Tetragonal La6In2CO from first principles

The starting structure is that of Sc3InN (Pm-3m), with Sc replaced by La and N replaced by equal parts of C and O in one ordered arrangement.

How was it computed?
The DFT code relaxed the cell in PBE, with the DFT code's soft PAW datasets, plane waves to 420 eV, Gaussian smearing of 0.1 eV. That geometry also served for r2SCAN. A copy was also relaxed with the machine-learned potential MACE-MPA-0.

Computing times, on virtual CPUs of a shared Intel Xeon (Granite Rapids) server
Method | k-points | One run
PBE | 6×6×3 | 22 s on 1 CPU
r2SCAN | 6×6×3 | 47 s on 1 CPU
MACE-MPA-0 | n/a | under 1 s on 1 CPU
One run is the wall time to compute the 10-atom cell from scratch, at fixed geometry with those k-points, plus any analysis of its bands, orbitals and charges, which differs between methods.

The density of states is a broadened average over interpolated bands, and can be 20% or more from the value at the Fermi level itself. The formation energy's elemental references include diamond-cubic C. The k-mesh alone can make changes of about 3% in the density of states, so its trend here is hardly resolved.

Where are the atoms?
The crystal is tetragonal (P4/mmm). Its primitive cell in POSCAR format:
La6In2CO
1.0
5.1718 0 0
0 5.1718 0
0 0 10.3514
C O In La
1 1 2 6
Direct
0.5 0.5 0.5
0.5 0.5 0
0 0 0.7556
0 0 0.2444
0.5 0 0
0 0.5 0
0.5 0.5 0.7476
0.5 0 0.5
0 0.5 0.5
0.5 0.5 0.2524

What does the calculation predict?
Method | Formation energy (eV/atom) | Bulk modulus (GPa) | Density of states within 0.4 eV of E_F (states/eV per atom) | Shear modulus (GPa)
PBE | −0.896 | 60 | 0.67 | 38
MACE-MPA-0 | −0.944 | 58 | n/a | 32
r2SCAN | n/a | n/a | 0.55 | n/a

What is known of its stability?
At 0 K, PBE finds no imaginary vibration at the zone centre.